Relaxed structures: Cr3MnSe8

Biaxial strain was applied to Cr3MnSe8 in the (0001) plane. Positive strain is tensile. The atoms and the rest of the lattice relaxed, so that the only stress is the imposed one.

Cr3MnSe8 (R-3m), -1.5% biaxial strain in the (0001) plane, spin-polarized, relaxed in rev-vdW-DF2 (VASP):
{"group": "R-3m", "cell": {"a": 6.819, "c": 18.109}, "sites": [["Cr", "9e", 0, 0.5, 0], ["Mn", "3a", 0, 0, 0], ["Se", "6c", 0, 0, 0.2509], ["Se", "18h", 0.0021, 0.501, 0.749]]}

Cr3MnSe8 (R-3m), -1.5% biaxial strain in the (0001) plane, spin-polarized, relaxed in r2SCAN+rVV10 (VASP):
{"group": "R-3m", "cell": {"a": 6.894, "c": 18.107}, "sites": [["Cr", "9e", 0, 0.5, 0], ["Mn", "3a", 0, 0, 0], ["Se", "6c", 0, 0, 0.2516], ["Se", "18h", 0.0023, 0.5012, 0.7481]]}

Cr3MnSe8 (R-3m), -3% biaxial strain in the (0001) plane, spin-polarized, relaxed in rev-vdW-DF2 (VASP):
{"group": "R-3m", "cell": {"a": 6.715, "c": 18.436}, "sites": [["Cr", "9e", 0, 0.5, 0], ["Mn", "3a", 0, 0, 0], ["Se", "6c", 0, 0, 0.2509], ["Se", "18h", 0.0021, 0.5011, 0.749]]}

Cr3MnSe8 (R-3m), -3% biaxial strain in the (0001) plane, spin-polarized, relaxed in r2SCAN+rVV10 (VASP):
{"group": "R-3m", "cell": {"a": 6.789, "c": 18.439}, "sites": [["Cr", "9e", 0, 0.5, 0], ["Mn", "3a", 0, 0, 0], ["Se", "6c", 0, 0, 0.2517], ["Se", "18h", 0.0021, 0.501, 0.7481]]}

Cr3MnSe8 (R-3m), -4.5% biaxial strain in the (0001) plane, spin-polarized, relaxed in rev-vdW-DF2 (VASP):
{"group": "R-3m", "cell": {"a": 6.612, "c": 18.628}, "sites": [["Cr", "9e", 0, 0.5, 0], ["Mn", "3a", 0, 0, 0], ["Se", "6c", 0, 0, 0.2505], ["Se", "18h", 0.0022, 0.5011, 0.7495]]}

Cr3MnSe8 (R-3m), -4.5% biaxial strain in the (0001) plane, spin-polarized, relaxed in r2SCAN+rVV10 (VASP):
{"group": "R-3m", "cell": {"a": 6.684, "c": 18.867}, "sites": [["Cr", "9e", 0, 0.5, 0], ["Mn", "3a", 0, 0, 0], ["Se", "6c", 0, 0, 0.252], ["Se", "18h", 0.0026, 0.5013, 0.7478]]}

Cr3MnSe8 (R-3m), -4.5% biaxial strain in the (0001) plane, other dimensions held, spin-polarized, relaxed in rev-vdW-DF2 (VASP):
{"group": "R-3m", "cell": {"a": 6.612, "c": 17.798}, "sites": [["Cr", "9e", 0, 0.5, 0], ["Mn", "3a", 0, 0, 0], ["Se", "6c", 0, 0, 0.2476], ["Se", "18h", 0.002, 0.501, 0.7524]]}

Cr3MnSe8 (R-3m), -4.5% biaxial strain in the (0001) plane, other dimensions held, spin-polarized, relaxed in r2SCAN+rVV10 (VASP):
{"group": "R-3m", "cell": {"a": 6.684, "c": 17.831}, "sites": [["Cr", "9e", 0, 0.5, 0], ["Mn", "3a", 0, 0, 0], ["Se", "6c", 0, 0, 0.2485], ["Se", "18h", 0.0022, 0.5011, 0.7513]]}
